Crystal record: ScInGa4Al2N8 (I-4m2)

This crystal was derived from InGa2AlN4 (P-42m; itself made from Ga3AlN4 by substitution) by replacing 50% of the In by Sc in an ordered pattern.

Method
VASP relaxed the cell in PBE, with PBE PAW potentials (N, Al, Sc_sv, Ga_d, In_d), a 520 eV cutoff, Gaussian smearing of 0.02 eV. A copy was also relaxed with the machine-learned potential MACE-MPA-0.

Computing times, on virtual CPUs of a shared server
Method | k-points | One run
PBE (VASP) | 6×6×6 | 4 min on 2 CPUs
MACE-MPA-0 | n/a | 1 s on 1 CPU
One run is the wall time to compute the 16-atom cell from scratch, at fixed geometry with those k-points, plus any analysis of its bands, orbitals and charges, which differs between methods.

Structure
The crystal is tetragonal (I-4m2). Its primitive cell in fractional coordinates:
a, b, c = 6.525, 6.525, 6.525 Å; α, β, γ = 60.23°, 90.41°, 60.23°
N 0.3713 0.7705 0.6008
N 0.8741 0.7637 0.1104
N 0.3713 0.2295 0.1418
N 0.8741 0.2363 0.6378
N 0.8622 0.7637 0.6259
N 0.3582 0.7705 0.1287
N 0.3896 0.2363 0.6259
N 0.8992 0.2295 0.1287
Al 0.9989 0 0.9989
Al 0.5011 0 0.5011
Ga 0.9999 0.5003 0.9999
Ga 0.5001 0.4997 0.5001
Ga 0.5001 0 0.9999
Ga 0.9999 0 0.5001
Sc 0 0.5 0.5
In 0.5 0.5 0

Sc has 4 N at 2.08 Å; Al has 4 N at 1.92 to 1.93 Å; In has 4 N at 2.13 Å.

Stability
At 0 K, MACE-MPA-0 finds no imaginary vibration at the zone centre.

Properties
Band gap (eV): PBE gives 1.69
Formation energy (eV/atom): PBE gives −0.710, MACE-MPA-0 gives −0.763
Volume per atom (Å³): PBE gives 12.32, MACE-MPA-0 gives 12.23
Bulk modulus (GPa): MACE-MPA-0 gives 159
Harmonic-mean electron mass (m_e): PBE gives 0.187
Harmonic-mean hole mass (m_e): PBE gives 0.48

In PBE the gap is direct in this ordered cell; the valence edge is mainly N p; the conduction edge is mainly N s and Ga s.